Relaxed structures: CoNi3Ge2Si2

Biaxial strain was applied to CoNi3Ge2Si2 in the (001) plane. Positive strain is tensile. Indices refer to the conventional cell of the ordered crystal (Pm). The atoms and the rest of the lattice relaxed, so that the only stress is the imposed one.

CoNi3Ge2Si2 (Pm), +0.5% biaxial strain in the (001) plane, relaxed in PBEsol:
{"group": "Pm", "cell": {"a": 5.318, "b": 3.275, "c": 5.694, "beta": 90.05}, "sites": [["Co", "1b", 0.5046, 0.5, 0.6901], ["Ge", "1a", 0.1938, 0, 0.5826], ["Ge", "1b", 0.316, 0.5, 0.0767], ["Ni", "1a", 0.5188, 0, 0.3111], ["Ni", "1a", 0.993, 0, 0.1896], ["Ni", "1b", 0.9814, 0.5, 0.8127], ["Si", "1a", 0.6803, 0, 0.9146], ["Si", "1b", 0.812, 0.5, 0.4226]]}

CoNi3Ge2Si2 (Pm), +1% biaxial strain in the (001) plane, relaxed in PBEsol:
{"group": "Pm", "cell": {"a": 5.345, "b": 3.291, "c": 5.667, "beta": 90.04}, "sites": [["Co", "1b", 0.5049, 0.5, 0.6898], ["Ge", "1a", 0.1941, 0, 0.5836], ["Ge", "1b", 0.3159, 0.5, 0.0775], ["Ni", "1a", 0.5192, 0, 0.3114], ["Ni", "1a", 0.9927, 0, 0.1893], ["Ni", "1b", 0.9811, 0.5, 0.813], ["Si", "1a", 0.6801, 0, 0.9137], ["Si", "1b", 0.812, 0.5, 0.4217]]}

CoNi3Ge2Si2 (Pm), +1.5% biaxial strain in the (001) plane, other dimensions held, relaxed in PBEsol:
{"group": "Pm", "cell": {"a": 5.371, "b": 3.307, "c": 5.722, "beta": 90.06}, "sites": [["Co", "1b", 0.5059, 0.5, 0.6907], ["Ge", "1a", 0.1953, 0, 0.5832], ["Ge", "1b", 0.3152, 0.5, 0.0768], ["Ni", "1a", 0.5186, 0, 0.3107], ["Ni", "1a", 0.9915, 0, 0.1903], ["Ni", "1b", 0.9817, 0.5, 0.812], ["Si", "1a", 0.681, 0, 0.9141], ["Si", "1b", 0.8109, 0.5, 0.4223]]}
